Relaxed structures: Ge2Si

Films of Ge2Si with (11-20) faces were cut to different thicknesses. Hydrogen caps every broken bond. Indices refer to the conventional cell of the ordered crystal (P3m1). On the cubic axes of the simpler crystal in which Si and Ge aren't told apart, (11-20) is of the type {110}. The in-plane lattice was held at the bulk's, and all atoms relaxed.

Ge2Si (P3m1), relaxed in PBEsol (GPAW):
{"group": "P3m1", "cell": {"a": 3.959, "c": 9.691}, "sites": [["Ge", "1a", 0, 0, 0.0039], ["Ge", "1b", "1/3", "2/3", 0.3332], ["Ge", "1c", "2/3", "1/3", 0.6628], ["Ge", "1c", "2/3", "1/3", 0.9166], ["Si", "1a", 0, 0, 0.2517], ["Si", "1b", "1/3", "2/3", 0.5818]]}

The (11-20) surface of Ge2Si (P3m1), 4.0 Å film, hydrogen-capped, relaxed in PBEsol (GPAW):
24
Lattice="9.6913 0 0 0 6.8575 0 0 0 17.5354" pbc="T T F"
H 0.493 2.679 6.522
H 3.767 5.003 6.536
H 0.309 6.475 6.528
H 6.982 0.414 6.553
H 3.562 1.829 6.582
H 6.743 4.1 6.57
Si 4.065 1.122 7.815
Ge 6.456 1.154 7.825
Si 7.266 3.404 7.802
Ge 9.653 3.435 7.783
Ge 0.814 5.711 7.794
Ge 3.25 5.733 7.818
Ge 0.814 2.283 9.741
Ge 3.25 2.305 9.717
Si 4.065 4.55 9.72
Ge 6.456 4.583 9.711
Si 7.266 6.833 9.734
Ge 9.653 0.006 9.753
H 6.743 0.671 10.965
H 3.767 1.575 10.999
H 0.309 3.046 11.008
H 6.982 3.843 10.983
H 3.562 5.258 10.953
H 0.493 6.107 11.013

The (11-20) surface of Ge2Si (P3m1), 5.9 Å film, hydrogen-capped, relaxed in PBEsol (GPAW):
30
Lattice="9.6913 0 0 0 6.8575 0 0 0 19.5153" pbc="T T F"
H 0.477 2.666 6.513
H 3.791 5 6.549
H 0.329 6.478 6.512
H 6.978 0.423 6.551
H 3.552 1.826 6.59
H 6.726 4.112 6.591
Si 4.06 1.126 7.826
Ge 6.452 1.156 7.83
Si 7.26 3.411 7.817
Ge 9.648 3.434 7.773
Ge 0.822 5.707 7.782
Ge 3.26 5.727 7.829
Ge 0.799 2.295 9.758
Ge 3.255 2.289 9.758
Si 4.06 4.558 9.758
Ge 6.468 4.572 9.758
Si 7.263 6.847 9.758
Ge 9.663 6.851 9.758
Si 4.06 1.126 11.689
Ge 6.452 1.156 11.685
Si 7.26 3.411 11.699
Ge 9.648 3.434 11.742
Ge 0.822 5.707 11.734
Ge 3.26 5.727 11.687
H 3.552 1.826 12.926
H 6.726 4.112 12.924
H 6.978 0.423 12.964
H 0.477 2.666 13.002
H 3.791 5 12.967
H 0.329 6.478 13.003

The (11-20) surface of Ge2Si (P3m1), 7.9 Å film, hydrogen-capped, relaxed in PBEsol (GPAW):
36
Lattice="9.6913 0 0 0 6.8575 0 0 0 21.4952" pbc="T T F"
H 0.462 2.663 6.5
H 0.339 6.48 6.498
H 6.986 0.422 6.561
H 3.547 1.828 6.597
H 6.717 4.115 6.598
H 3.803 4.996 6.56
Si 4.061 1.125 7.831
Ge 6.452 1.158 7.836
Si 7.256 3.414 7.822
Ge 9.645 3.435 7.764
Ge 0.824 5.705 7.769
Ge 3.262 5.727 7.834
Ge 0.803 2.293 9.749
Ge 9.66 6.851 9.747
Ge 3.261 2.287 9.768
Si 4.055 4.564 9.772
Ge 6.466 4.573 9.77
Si 7.26 6.852 9.768
Si 4.055 1.135 11.723
Ge 6.466 1.144 11.725
Si 7.26 3.423 11.727
Ge 9.66 3.423 11.748
Ge 0.803 5.722 11.747
Ge 3.261 5.716 11.727
Ge 9.645 0.006 13.732
Ge 0.824 2.277 13.726
Ge 3.262 2.298 13.661
Si 4.061 4.554 13.665
Ge 6.452 4.587 13.66
Si 7.256 6.843 13.673
H 6.717 0.686 14.897
H 3.803 1.567 14.935
H 6.986 3.851 14.934
H 3.547 5.257 14.898
H 0.339 3.051 14.997
H 0.462 6.091 14.995
